Crystal record: AgTlGeSe4 (I-4)

This crystal was derived from AgInGeSe4 (I-4) by replacing In by Tl.

r2SCAN: meta-GGA DFT (our DFT code), gave the structure
HSE06: hybrid DFT (VASP), at the r2SCAN geometry
PBEsol: plane-wave DFT (our DFT code), relaxed for itself
PET-OMat-S: machine-learned potential, relaxed for itself

Computing times, on virtual CPUs of a shared AMD EPYC server
Method | k-points | One run
r2SCAN (our DFT code) | 6×6×6 | 75 s on 1 CPU
PBEsol (our DFT code) | 6×6×6 | 55 s on 1 CPU
mBJ (VASP) | 6×6×6 | not given
HLE17 (VASP) | 6×6×6 | not given
PBEsol0 (VASP) | 3×3×3 | not given
HSE06 (VASP) | 3×3×3 | not given
PET-OMat-S | n/a | under 1 s on 1 CPU
One run is the wall time to compute the 7-atom cell from scratch, at fixed geometry with those k-points, plus any analysis of its bands, orbitals and charges, which differs between methods.

Spin-orbit coupling is left out of the properties listed below, though the crystal holds Tl.

Property | Method and value
Band gap (eV) | r2SCAN gives 0.62, HSE06 gives 1.14, PBEsol gives 0.10
Formation energy (eV/atom) | r2SCAN gives −0.292, PBEsol gives −0.206, PET-OMat-S gives −0.231
Volume per atom (Å³) | r2SCAN gives 27.10, PBEsol gives 25.71, PET-OMat-S gives 28.12
Bulk modulus (GPa) | PBEsol gives 33, PET-OMat-S gives 26
Harmonic-mean electron mass (m_e) | r2SCAN gives 0.110
Harmonic-mean hole mass (m_e) | r2SCAN gives 0.29
Shear modulus (GPa) | PBEsol gives 17, PET-OMat-S gives 15

In r2SCAN the gap is direct; the valence edge is mainly Se p; the conduction edge is mainly Se p and Tl s. The hybrid PBEsol0 in the program VASP disagrees on the band gap, giving 1.67 eV.

At 0 K, r2SCAN finds no imaginary vibration at the zone centre.

The crystal is tetragonal (I-4). Its primitive cell in POSCAR format:
AgTlGeSe4
1.0
-2.9052 2.9052 5.6186
2.9052 -2.9052 5.6186
2.9052 2.9052 -5.6186
Ge Se Ag Tl
1 4 1 1
Direct
0.5 0.5 0
0.4319 0.8887 0.0649
0.1113 0.1762 0.5431
0.8238 0.367 0.9351
0.633 0.5681 0.4569
0 0 0
0.25 0.75 0.5

Tl has 4 Se at 2.70 Å; Ag has 4 Se at 2.67 Å; Ge has 4 Se at 2.38 Å.